Crystal record: VCo2NiSi5 (Imm2)

The starting structure is that of CoSi2 (Fm-3m), with 1/6 of the Si replaced by V and 1/3 of the Co replaced by Ni in one ordered arrangement.

Structure relaxed by r2SCAN in the program VASP. Relaxed separately: PBEsol (VASP) and the machine-learned potential SevenNet-0.

Computing times, on virtual CPUs of a shared Intel Xeon server
Method | k-points | One run
r2SCAN (VASP) | 8×8×8 | not given
r2SCAN (GPAW) | 8×8×8 | 20 min on 8 CPUs
PBEsol (VASP) | 8×8×8 | not given
v2-sregTM (VASP) | 8×8×8 | not given
SevenNet-0 | n/a | under 1 s on 1 CPU
One run is the wall time to compute the 9-atom cell from scratch, at fixed geometry with those k-points, plus any analysis of its bands, orbitals and charges, which differs between methods.

The properties listed below are for a state with no moment on Co or Ni. The density of states is a broadened average over interpolated bands, and can be 20% or more from the value at the Fermi level itself.

The crystal is orthorhombic, Imm2 (No. 44), with a = 3.753 Å, b = 3.761 Å, c = 16.373 Å. Its sites are Si 2b (0, 1/2, 0.2505), 2b (0, 1/2, 0.0796), 2b (1/2, 0, 0.4163), 2b (1/2, 0, 0.0835), 2b (0, 1/2, 0.4188); V 2b (1/2, 0, 0.2528); Co 2a (0, 0, 0.0007), 2a (0, 0, 0.3317); Ni 2a (0, 0, 0.6662).

Property | Method and value
Formation energy (eV/atom) | r2SCAN gives −0.421, PBEsol gives −0.534, SevenNet-0 gives −0.457
Volume per atom (Å³) | r2SCAN gives 12.84, PBEsol gives 12.79, SevenNet-0 gives 13.05
Bulk modulus (GPa) | SevenNet-0 gives 173
Density of states at E_F (states/eV per atom) | r2SCAN gives 0.26, PBEsol gives 0.28

It has no band gap in r2SCAN, and the states at the Fermi level are mainly V d and Co d.

At 0 K, SevenNet-0 finds no imaginary vibration in a supercell of 36 atoms.